Magnetic moments of Ba2LaCr3O9 (C2)

The starting structure is that of Ba2LaFe3O9 (P-3m1), with Fe replaced by Cr.

VASP relaxed the atoms and the lattice in PBE+U, with PBE PAW potentials (O, Cr_pv, Ba_sv_GW, La), a 520 eV cutoff, Gaussian smearing of 0.05 eV, U = 3.7 eV on Cr d and 5×5×3 k-points along the computed cell's own vectors. r2SCAN was run once at that geometry, with no U, from the same starting spins. Its potential for Cr has the 3p shell in the core. The spins are collinear and spin–orbit coupling is left out, so no moment has an orbital part. An atom's moment is the part within a sphere round it, so the atoms' moments needn't add up to the cell's. In a test, such moments on V to Ni lay typically 0.2 to 0.4 μB from measured ordered moments. In a test, a search of spin orders like the one below ended with antiparallel spins for three in four known antiferromagnets, and with parallel ones for seven in eight ferromagnets.

Computing times, on virtual CPUs of a shared Intel Xeon server
Method | k-points | Work | Runs | Total CPU time
PBE+U (VASP) | 5×5×3 | 1 cell of 15 atoms, relaxed | 38 | 18 h
r2SCAN (VASP) | 5×5×3 | 1 cell of 15 atoms, fixed geometry | 1 | 53 min
A total includes any relaxation, mostly from another method's geometry, and further runs for band edges, spin states, other properties or references, whose cells and meshes can differ.

The PBE+U formation energy is against the pure elements, each relaxed by the same method but with no U on Cr. It includes the fitted corrections of Wang et al. (2021) that the Materials Project uses: −0.687 eV for each O and −1.999 eV for each Cr. In a test on known compounds, such values lay typically 0.05 eV per atom from measured enthalpies, and over 0.18 in one case of ten. It doesn't show whether the crystal is stable against other compounds.

The crystal is monoclinic (C2). Its 15-atom cell in extended XYZ format, in Å:
15
Lattice="5.6039 0 0 -2.8019 4.836 0.0134 0 0.019 6.8605" pbc="T T T"
O 1.413 4.015 2.162
O 1.367 0.76 4.679
O -1.416 2.517 6.86
O 2.793 3.239 4.679
O 0.014 4.848 6.859
O -0.009 1.601 2.166
O 4.215 0.825 4.683
O 1.386 2.342 6.845
O -1.435 4.08 2.166
Cr 2.796 4.838 3.429
Cr 2.81 1.622 5.699
Cr 0.008 3.218 1.146
Ba 2.802 1.612 2.285
Ba 0 3.228 4.56
La -2.698 4.848 6.859

Spin moments in μB, in the same order of atoms:
PBE+U: −0.04 0.00 −0.02 −0.04 −0.03 −0.04 −0.04 −0.02 0.00 2.83 2.10 2.10 0.00 0.00 0.02
r2SCAN: −0.03 0.02 0.00 −0.03 −0.03 −0.03 −0.03 0.00 0.02 2.64 2.11 2.11 0.00 0.00 0.02

Net spin moment of the 15-atom cell: PBE+U gives 7.00 μB, r2SCAN gives 7.00 μB
Formation energy: PBE+U gives −2.744 eV/atom
Volume: PBE+U gives 12.39 Å³ per atom

In PBE+U the state given has parallel spins, and a gap at the computed k-points. Its spins started with sizes of 4 μB on Cr. The crystal was first relaxed from a start with parallel spins, and two other patterns of signs were then tried at that geometry. The first state was taken further. The nearest other had antiparallel spins that don't cancel, with a net moment of 2.39 μB for this cell, and lay within 1 meV per atom of Cr of it, above or below. So small a difference leaves the true order open. While the symmetry was kept, the lowest of these states had partly filled d levels and no gap. So it was relaxed again with no symmetry, which lets the d orbitals fill otherwise. That lowered it by 22 meV per atom, and gave the structure and values here. The orders weren't compared again. Any distortions of under 0.02 Å were then averaged out. The crystal started in the space group P-3m1 and ended in C2. That change may belong to this one state at 0 K, and need not be seen in a sample.